Cubic MgCo3Ti4O12 from first principles

The starting structure is that of CaCu3Sn4O12 (Im-3), with Cu replaced by Co, Sn replaced by Ti, and Ca replaced by Mg.

Method
VASP relaxed the atoms and the lattice in PBE+U, with PBE PAW potentials (O, Mg, Ti_pv, Co), a 520 eV cutoff, Gaussian smearing of 0.05 eV, U = 3.32 eV on Co d and 4×4×4 k-points along the computed cell's own vectors. r2SCAN was run once at that geometry, with no U, from the same starting spins. The spins are collinear and spin–orbit coupling is left out, so no moment has an orbital part. An atom's moment is the part within a sphere round it, so the atoms' moments needn't add up to the cell's. In a test, such moments on V to Ni lay typically 0.2 to 0.4 μB from measured ordered moments. In a test, a search of spin orders like the one below ended with antiparallel spins for three in four known antiferromagnets, and with parallel ones for seven in eight ferromagnets.

Computing times, on virtual CPUs of a shared server
Method | k-points | Work | Runs | Total CPU time
PBE+U (VASP) | 4×4×4 | 1 cell of 20 atoms, relaxed | 3 | 23 min
r2SCAN (VASP) | 4×4×4 | 1 cell of 20 atoms, fixed geometry | 1 | 12 min
A total includes any relaxation, mostly from another method's geometry, and further runs for band edges, spin states, other properties or references, whose cells and meshes can differ.

A machine-learned potential finds that the relaxed structure, once disturbed, distorts and gains about 21 meV per atom or more. The PBE+U formation energy is against the pure elements, each relaxed by the same method but with no U on Co. It includes the fitted corrections of Wang et al. (2021) that the Materials Project uses: −0.687 eV for each O and −1.638 eV for each Co. In a test on known compounds, such values lay typically 0.05 eV per atom from measured enthalpies, and over 0.18 in one case of ten. It doesn't show whether the crystal is stable against other compounds.

Results
Property | Method and value
Net spin moment of the 20-atom cell | PBE+U gives 9.00 μB, r2SCAN gives 8.99 μB
Formation energy | PBE+U gives −2.702 eV/atom
Volume | PBE+U gives 10.40 Å³ per atom

In PBE+U the state given has parallel spins, and a gap at the computed k-points. Its spins started with sizes of 0.6 μB on Ti and 4 μB on Co. The crystal was first relaxed from a start with parallel spins, and one other pattern of signs was then tried at that geometry. The first state is the one given. The other had antiparallel spins that don't cancel, with a net moment of 3.00 μB for this cell, and lay within 1 meV per atom of Co of it, above or below. So small a difference leaves the true order open. The relaxation kept the symmetry of the atoms and their starting spins. Any distortions of under 0.02 Å were then averaged out.

Structure
The crystal is cubic, Im-3 (No. 204), with a = 7.465 Å. These and the sites are of the conventional cell, and the computed one has 20 atoms.

Element | Site | Position | Spin moment in PBE+U (μB) | Spin moment in r2SCAN (μB)
O | 24g | 0, 0.2989, 0.1817 | 0.04 | 0.05
Mg | 2a | 0, 0, 0 | 0.00 | 0.00
Ti | 8c | 1/4, 1/4, 1/4 | 0.06 | 0.06
Co | 6b | 0, 0, 1/2 | 2.70 | 2.65